Relaxed structures: Mg3WPt12

One point defect at a time was put into Mg3WPt12: Pt vacancy (site 2 of 5); Pt vacancy (site 5 of 5). The perfect cell has 32 atoms. Its lattice was held, and the atoms relaxed.

Mg3WPt12 (P4/mmm), relaxed in r2SCAN+SOC:
{"group": "P4/mmm", "cell": {"a": 3.929, "c": 15.712}, "sites": [["Mg", "1a", 0, 0, 0], ["Mg", "2g", 0, 0, 0.246], ["Pt", "1c", 0.5, 0.5, 0], ["Pt", "1d", 0.5, 0.5, 0.5], ["Pt", "2h", 0.5, 0.5, 0.2507], ["Pt", "4i", 0, 0.5, 0.1244], ["Pt", "4i", 0, 0.5, 0.3784], ["W", "1b", 0, 0, 0.5]]}

A neutral Pt vacancy (site 2 of 5) in Mg3WPt12 (P4/mmm), 32-atom cell, relaxed in r2SCAN:
{"group": "I4/mmm", "cell": {"a": 5.558, "c": 31.468}, "sites": [["Mg", "4d", 0, 0.5, 0.25], ["Mg", "8g", 0, 0.5, 0.126], ["Pt", "2a", 0, 0, 0], ["Pt", "4e", 0, 0, 0.1236], ["Pt", "4e", 0, 0, 0.2502], ["Pt", "4e", 0, 0, 0.377], ["Pt", "16m", 0.2445, 0.2445, 0.4422], ["Pt", "16m", 0.2499, 0.2499, 0.1874], ["W", "4c", 0, 0.5, 0]]}

A neutral Pt vacancy (site 2 of 5) in Mg3WPt12 (P4/mmm), 32-atom cell, relaxed in PBEsol:
{"group": "I4/mmm", "cell": {"a": 5.534, "c": 31.326}, "sites": [["Mg", "4d", 0, 0.5, 0.25], ["Mg", "8g", 0, 0.5, 0.1259], ["Pt", "2a", 0, 0, 0], ["Pt", "4e", 0, 0, 0.1236], ["Pt", "4e", 0, 0, 0.2501], ["Pt", "4e", 0, 0, 0.3769], ["Pt", "16m", 0.2447, 0.2447, 0.442], ["Pt", "16m", 0.2499, 0.2499, 0.1874], ["W", "4c", 0, 0.5, 0]]}

A neutral Pt vacancy (site 2 of 5) in Mg3WPt12 (P4/mmm), 32-atom cell, relaxed in r2SCAN+SOC:
{"group": "I4/mmm", "cell": {"a": 5.557, "c": 31.424}, "sites": [["Mg", "4d", 0, 0.5, 0.25], ["Mg", "8g", 0, 0.5, 0.1258], ["Pt", "2a", 0, 0, 0], ["Pt", "4e", 0, 0, 0.1236], ["Pt", "4e", 0, 0, 0.2502], ["Pt", "4e", 0, 0, 0.3769], ["Pt", "16m", 0.2444, 0.2444, 0.4421], ["Pt", "16m", 0.2499, 0.2499, 0.1873], ["W", "4c", 0, 0.5, 0]]}

A neutral Pt vacancy (site 5 of 5) in Mg3WPt12 (P4/mmm), 32-atom cell, relaxed in r2SCAN:
31
Lattice="3.9302 3.9302 0 3.9302 -3.9302 0 0 -3.9302 -15.734" pbc="T T T"
Mg 0 -3.926 -15.718
Mg 3.93 -3.934 -15.718
Pt 1.969 -1.965 -15.722
Pt 5.891 -1.965 -15.722
Pt 3.93 -1.965 -13.78
Pt 3.93 -5.895 -13.737
Pt 1.965 -3.93 -13.734
Pt 5.895 -3.93 -13.734
Mg 3.93 -4.018 -11.786
Mg 3.93 0.088 -11.786
Pt 2.008 -1.965 -11.742
Pt 5.852 -1.965 -11.742
Pt 1.965 -3.93 -9.787
Pt 5.895 -3.93 -9.787
Pt 3.93 -1.965 -9.73
W 3.93 -3.952 -7.911
Pt 1.822 -1.965 -7.93
Pt 6.039 -1.965 -7.93
W 3.93 0.022 -7.911
Pt 3.93 -1.965 -6.064
Pt 1.965 0 -5.996
Pt 5.895 0 -5.996
Pt 3.93 1.965 -5.939
Pt 1.974 -1.965 -3.963
Pt 5.886 -1.965 -3.963
Mg 3.93 -3.922 -3.886
Mg 3.93 -0.008 -3.886
Pt 1.965 0 -1.967
Pt 5.895 0 -1.967
Pt 3.93 1.965 -1.957
Pt 3.93 -1.965 -1.94

A neutral Pt vacancy (site 5 of 5) in Mg3WPt12 (P4/mmm), 32-atom cell, relaxed in PBEsol:
31
Lattice="3.9128 3.9128 0 3.9128 -3.9128 0 0 -3.9128 -15.6629" pbc="T T T"
Pt 1.961 -1.956 -15.652
Pt 5.865 -1.956 -15.652
Mg 0 -3.909 -15.648
Mg 3.913 -3.916 -15.648
Pt 3.913 -5.869 -13.678
Pt 1.956 -3.913 -13.675
Pt 5.869 -3.913 -13.675
Pt 3.913 -1.956 -13.713
Mg 3.913 -4.006 -11.727
Pt 2.007 -1.956 -11.694
Pt 5.819 -1.956 -11.694
Mg 3.913 0.093 -11.727
Pt 1.956 -3.913 -9.741
Pt 5.869 -3.913 -9.741
Pt 3.913 -1.956 -9.695
W 3.913 -3.933 -7.877
Pt 1.834 -1.956 -7.889
Pt 5.992 -1.956 -7.889
W 3.913 0.02 -7.877
Pt 3.913 -1.956 -6.024
Pt 1.956 0 -5.966
Pt 5.869 0 -5.966
Pt 3.913 1.956 -5.921
Mg 3.913 -3.905 -3.871
Pt 1.963 -1.956 -3.945
Pt 5.862 -1.956 -3.945
Mg 3.913 -0.008 -3.871
Pt 1.956 0 -1.956
Pt 5.869 0 -1.956
Pt 3.913 -1.956 -1.933
Pt 3.913 1.956 -1.95

A neutral Pt vacancy (site 5 of 5) in Mg3WPt12 (P4/mmm), 32-atom cell, relaxed in r2SCAN+SOC:
31
Lattice="3.9294 3.9294 0 3.9294 -3.9294 0 0 -3.9294 -15.7121" pbc="T T T"
Mg 0 -3.926 -15.697
Mg 3.929 -3.933 -15.697
Pt 1.966 -1.965 -15.7
Pt 5.893 -1.965 -15.7
Pt 3.929 -1.965 -13.758
Pt 3.929 -5.894 -13.714
Pt 1.965 -3.929 -13.714
Pt 5.894 -3.929 -13.714
Mg 3.929 -4.022 -11.763
Mg 3.929 0.093 -11.763
Pt 2.013 -1.965 -11.729
Pt 5.846 -1.965 -11.729
Pt 1.965 -3.929 -9.774
Pt 5.894 -3.929 -9.774
Pt 3.929 -1.965 -9.721
W 3.929 -3.953 -7.902
Pt 1.827 -1.965 -7.918
Pt 6.032 -1.965 -7.918
W 3.929 0.023 -7.902
Pt 3.929 -1.965 -6.051
Pt 1.965 0 -5.986
Pt 5.894 0 -5.986
Pt 3.929 1.965 -5.932
Pt 1.971 -1.965 -3.958
Pt 5.888 -1.965 -3.958
Mg 3.929 -3.92 -3.885
Mg 3.929 -0.009 -3.885
Pt 1.965 0 -1.963
Pt 5.894 0 -1.963
Pt 3.929 1.965 -1.956
Pt 3.929 -1.965 -1.944
